Relaxed structures: SmLaSb2Te2

Biaxial strain was applied to SmLaSb2Te2 in the (100) plane. Positive strain is tensile. The atoms and the rest of the lattice relaxed, so that the only stress is the imposed one.

SmLaSb2Te2 (P4mm), -1.5% biaxial strain in the (100) plane, spin-polarized, relaxed in PBEsol (VASP):
{"group": "Pmm2", "cell": {"a": 4.276, "b": 4.397, "c": 9.161}, "sites": [["La", "1d", 0.5, 0.5, 0.7208], ["Sb", "1b", 0, 0.5, 0.004], ["Sb", "1c", 0.5, 0, 0.003], ["Sm", "1a", 0, 0, 0.2811], ["Te", "1a", 0, 0, 0.6303], ["Te", "1d", 0.5, 0.5, 0.3607]]}

SmLaSb2Te2 (P4mm), -0.75% biaxial strain in the (100) plane, spin-polarized, relaxed in PBEsol (VASP):
{"group": "Pmm2", "cell": {"a": 4.308, "b": 4.368, "c": 9.231}, "sites": [["La", "1d", 0.5, 0.5, 0.7212], ["Sb", "1b", 0, 0.5, 0.0036], ["Sb", "1c", 0.5, 0, 0.0032], ["Sm", "1a", 0, 0, 0.2809], ["Te", "1a", 0, 0, 0.6295], ["Te", "1d", 0.5, 0.5, 0.3616]]}

SmLaSb2Te2 (P4mm), +0.75% biaxial strain in the (100) plane, spin-polarized, relaxed in PBEsol (VASP):
{"group": "Pmm2", "cell": {"a": 4.314, "b": 4.373, "c": 9.371}, "sites": [["La", "1d", 0.5, 0.5, 0.2781], ["Sb", "1b", 0, 0.5, 0.9968], ["Sb", "1c", 0.5, 0, 0.997], ["Sm", "1a", 0, 0, 0.7194], ["Te", "1a", 0, 0, 0.3718], ["Te", "1d", 0.5, 0.5, 0.6369]]}

SmLaSb2Te2 (P4mm), +1.5% biaxial strain in the (100) plane, spin-polarized, relaxed in PBEsol (VASP):
{"group": "Pmm2", "cell": {"a": 4.289, "b": 4.406, "c": 9.44}, "sites": [["La", "1d", 0.5, 0.5, 0.2778], ["Sb", "1b", 0, 0.5, 0.9968], ["Sb", "1c", 0.5, 0, 0.9973], ["Sm", "1a", 0, 0, 0.7195], ["Te", "1a", 0, 0, 0.3723], ["Te", "1d", 0.5, 0.5, 0.6363]]}

SmLaSb2Te2 (P4mm), +1.5% biaxial strain in the (100) plane, other dimensions held, spin-polarized, relaxed in PBEsol (VASP):
{"group": "Pmm2", "cell": {"a": 4.341, "b": 4.406, "c": 9.44}, "sites": [["La", "1d", 0.5, 0.5, 0.2785], ["Sb", "1b", 0, 0.5, 0.9973], ["Sb", "1c", 0.5, 0, 0.9974], ["Sm", "1a", 0, 0, 0.7188], ["Te", "1a", 0, 0, 0.3711], ["Te", "1d", 0.5, 0.5, 0.637]]}
